Relaxed structures: PdNi3Si4

Biaxial strain was applied to PdNi3Si4 in the (100) plane. Positive strain is tensile. Indices refer to the conventional cell of the ordered crystal (Pm). The atoms and the rest of the lattice relaxed, so that the only stress is the imposed one.

PdNi3Si4 (Pm), -1% biaxial strain in the (100) plane, relaxed in PBE (VASP):
{"group": "Pm", "cell": {"a": 5.371, "b": 3.337, "c": 5.737, "beta": 90.28}, "sites": [["Ni", "1a", 0.5056, 0, 0.3152], ["Ni", "1b", 0.4879, 0.5, 0.6881], ["Ni", "1b", 0.9957, 0.5, 0.805], ["Pd", "1a", 0.0061, 0, 0.186], ["Si", "1a", 0.1864, 0, 0.5898], ["Si", "1a", 0.6734, 0, 0.9091], ["Si", "1b", 0.3364, 0.5, 0.0715], ["Si", "1b", 0.8084, 0.5, 0.4353]]}

PdNi3Si4 (Pm), +1% biaxial strain in the (100) plane, relaxed in PBE (VASP):
{"group": "Pm", "cell": {"a": 5.25, "b": 3.404, "c": 5.853, "beta": 90.29}, "sites": [["Ni", "1a", 0.5053, 0, 0.3131], ["Ni", "1b", 0.4889, 0.5, 0.6919], ["Ni", "1b", 0.9951, 0.5, 0.8031], ["Pd", "1a", 0.0054, 0, 0.188], ["Si", "1a", 0.1869, 0, 0.5906], ["Si", "1a", 0.6742, 0, 0.9075], ["Si", "1b", 0.3363, 0.5, 0.0723], ["Si", "1b", 0.808, 0.5, 0.4334]]}

PdNi3Si4 (Pm), +2% biaxial strain in the (100) plane, relaxed in PBE (VASP):
{"group": "Pm", "cell": {"a": 5.209, "b": 3.438, "c": 5.911, "beta": 90.3}, "sites": [["Ni", "1a", 0.505, 0, 0.3122], ["Ni", "1b", 0.4893, 0.5, 0.6937], ["Ni", "1b", 0.995, 0.5, 0.8021], ["Pd", "1a", 0.005, 0, 0.1891], ["Si", "1a", 0.1876, 0, 0.591], ["Si", "1a", 0.6753, 0, 0.9066], ["Si", "1b", 0.3357, 0.5, 0.0724], ["Si", "1b", 0.8071, 0.5, 0.4328]]}

PdNi3Si4 (Pm), +2% biaxial strain in the (100) plane, other dimensions held, relaxed in PBE (VASP):
{"group": "Pm", "cell": {"a": 5.309, "b": 3.438, "c": 5.911, "beta": 90.29}, "sites": [["Ni", "1a", 0.5042, 0, 0.3117], ["Ni", "1b", 0.4904, 0.5, 0.6938], ["Ni", "1b", 0.9966, 0.5, 0.8013], ["Pd", "1a", 0.0041, 0, 0.1892], ["Si", "1a", 0.1888, 0, 0.5901], ["Si", "1a", 0.6753, 0, 0.9086], ["Si", "1b", 0.3342, 0.5, 0.072], ["Si", "1b", 0.8064, 0.5, 0.4333]]}
